Relaxed structures: Hf5MoRu4

Films of Hf5MoRu4 with (110) faces were cut to different thicknesses. Each has the bulk's composition, and bare surfaces. The in-plane lattice was held at the bulk's, and all atoms relaxed.

The (110) surface of Hf5MoRu4 (P4/mmm), 4.5 Å film, relaxed in r2SCAN:
20
Lattice="16.3666 0 0 0 4.5738 0 0 0 15.2726" pbc="T T F"
Hf 6.239 2.287 6.439
Hf 10.127 2.287 6.439
Hf 0 2.287 6.514
Hf 3.141 2.287 6.508
Hf 13.225 2.287 6.508
Ru 1.594 0 6.651
Ru 4.801 0 6.666
Ru 11.566 0 6.666
Ru 14.772 0 6.651
Mo 8.183 0 6.986
Mo 8.183 2.287 8.287
Ru 1.594 2.287 8.621
Ru 4.801 2.287 8.606
Ru 11.566 2.287 8.606
Ru 14.772 2.287 8.621
Hf 0 0 8.759
Hf 3.141 0 8.765
Hf 6.239 0 8.834
Hf 10.127 0 8.834
Hf 13.225 0 8.765

The (110) surface of Hf5MoRu4 (P4/mmm), 4.5 Å film, relaxed in PBEsol:
20
Lattice="16.2255 0 0 0 4.5449 0 0 0 15.2726" pbc="T T F"
Hf 6.217 2.272 6.43
Hf 10.008 2.272 6.43
Hf 0 2.272 6.517
Hf 3.129 2.272 6.513
Hf 13.097 2.272 6.513
Ru 1.585 0 6.662
Ru 4.778 0 6.681
Ru 11.448 0 6.681
Ru 14.64 0 6.662
Mo 8.113 0 6.978
Mo 8.113 2.272 8.294
Ru 1.585 2.272 8.611
Ru 4.778 2.272 8.592
Ru 11.448 2.272 8.592
Ru 14.64 2.272 8.611
Hf 0 0 8.755
Hf 3.129 0 8.76
Hf 6.217 0 8.842
Hf 10.008 0 8.842
Hf 13.097 0 8.76

The (110) surface of Hf5MoRu4 (P4/mmm), 6.8 Å film, relaxed in r2SCAN:
30
Lattice="16.3666 0 0 0 4.5738 0 0 0 17.5451" pbc="T T F"
Mo 8.183 0 6.382
Hf 0 2.287 6.503
Hf 3.26 2.287 6.504
Hf 6.507 2.287 6.519
Hf 9.86 2.287 6.519
Hf 13.106 2.287 6.504
Ru 1.633 0 6.633
Ru 4.919 0 6.63
Ru 11.447 0 6.63
Ru 14.733 0 6.633
Hf 0 0 8.773
Hf 3.238 0 8.773
Hf 6.506 0 8.773
Hf 9.86 0 8.773
Hf 13.129 0 8.773
Ru 1.622 2.287 8.773
Ru 4.846 2.287 8.773
Mo 8.183 2.287 8.773
Ru 11.52 2.287 8.773
Ru 14.745 2.287 8.773
Ru 1.633 0 10.913
Ru 4.919 0 10.915
Ru 11.447 0 10.915
Ru 14.733 0 10.913
Hf 0 2.287 11.042
Hf 3.26 2.287 11.041
Hf 6.507 2.287 11.027
Hf 9.86 2.287 11.027
Hf 13.106 2.287 11.041
Mo 8.183 0 11.164

The (110) surface of Hf5MoRu4 (P4/mmm), 6.8 Å film, relaxed in PBEsol:
30
Lattice="16.2255 0 0 0 4.5449 0 0 0 17.5451" pbc="T T F"
Mo 8.113 0 6.473
Hf 0 2.272 6.511
Hf 3.224 2.272 6.51
Hf 6.436 2.272 6.519
Hf 9.789 2.272 6.519
Hf 13.002 2.272 6.51
Ru 1.617 0 6.643
Ru 4.87 0 6.643
Ru 11.356 0 6.643
Ru 14.609 0 6.643
Hf 0 0 8.773
Hf 3.207 0 8.773
Hf 6.442 0 8.773
Hf 9.783 0 8.773
Hf 13.018 0 8.773
Ru 1.607 2.272 8.773
Ru 4.804 2.272 8.773
Mo 8.113 2.272 8.773
Ru 11.421 2.272 8.773
Ru 14.618 2.272 8.773
Ru 1.617 0 10.902
Ru 4.87 0 10.902
Ru 11.356 0 10.902
Ru 14.609 0 10.902
Hf 0 2.272 11.034
Hf 3.224 2.272 11.035
Hf 6.436 2.272 11.026
Hf 9.789 2.272 11.026
Hf 13.002 2.272 11.035
Mo 8.113 0 11.073

The (110) surface of Hf5MoRu4 (P4/mmm), 9.1 Å film, relaxed in r2SCAN:
40
Lattice="16.3666 0 0 0 4.5738 0 0 0 19.8177" pbc="T T F"
Mo 8.183 0 6.424
Hf 0 2.287 6.494
Hf 3.254 2.287 6.497
Hf 6.474 2.287 6.516
Hf 9.892 2.287 6.516
Hf 13.113 2.287 6.497
Ru 1.626 0 6.646
Ru 4.9 0 6.631
Ru 11.467 0 6.631
Ru 14.741 0 6.646
Mo 8.183 2.287 8.741
Hf 0 0 8.753
Hf 3.24 0 8.755
Hf 6.502 0 8.758
Hf 9.865 0 8.758
Hf 13.126 0 8.755
Ru 1.62 2.287 8.763
Ru 4.846 2.287 8.756
Ru 11.52 2.287 8.756
Ru 14.747 2.287 8.763
Ru 1.62 0 11.055
Ru 4.846 0 11.062
Mo 8.183 0 11.077
Ru 11.52 0 11.062
Ru 14.747 0 11.055
Hf 0 2.287 11.065
Hf 3.24 2.287 11.062
Hf 6.502 2.287 11.06
Hf 9.865 2.287 11.06
Hf 13.126 2.287 11.062
Ru 1.626 2.287 13.172
Ru 4.9 2.287 13.187
Ru 11.467 2.287 13.187
Ru 14.741 2.287 13.172
Hf 0 0 13.324
Hf 3.254 0 13.321
Hf 6.474 0 13.302
Hf 9.892 0 13.302
Hf 13.113 0 13.321
Mo 8.183 2.287 13.393

The (110) surface of Hf5MoRu4 (P4/mmm), 9.1 Å film, relaxed in PBEsol:
40
Lattice="16.2255 0 0 0 4.5449 0 0 0 19.8177" pbc="T T F"
Mo 8.113 0 6.513
Hf 0 2.272 6.505
Hf 3.219 2.272 6.509
Hf 6.413 2.272 6.525
Hf 9.812 2.272 6.525
Hf 13.006 2.272 6.509
Ru 1.613 0 6.665
Ru 4.858 0 6.657
Ru 11.368 0 6.657
Ru 14.613 0 6.665
Mo 8.113 2.272 8.737
Hf 0 0 8.76
Hf 3.21 0 8.763
Hf 6.442 0 8.77
Hf 9.783 0 8.77
Hf 13.015 0 8.763
Ru 1.607 2.272 8.766
Ru 4.809 2.272 8.758
Ru 11.416 2.272 8.758
Ru 14.618 2.272 8.766
Hf 6.442 2.272 11.047
Hf 9.783 2.272 11.047
Ru 1.607 0 11.052
Ru 4.809 0 11.06
Mo 8.113 0 11.081
Ru 11.416 0 11.06
Ru 14.618 0 11.052
Hf 0 2.272 11.058
Hf 3.21 2.272 11.055
Hf 13.015 2.272 11.055
Ru 1.613 2.272 13.153
Ru 4.858 2.272 13.16
Ru 11.368 2.272 13.16
Ru 14.613 2.272 13.153
Hf 0 0 13.313
Hf 3.219 0 13.309
Hf 6.413 0 13.293
Hf 9.812 0 13.293
Hf 13.006 0 13.309
Mo 8.113 2.272 13.305
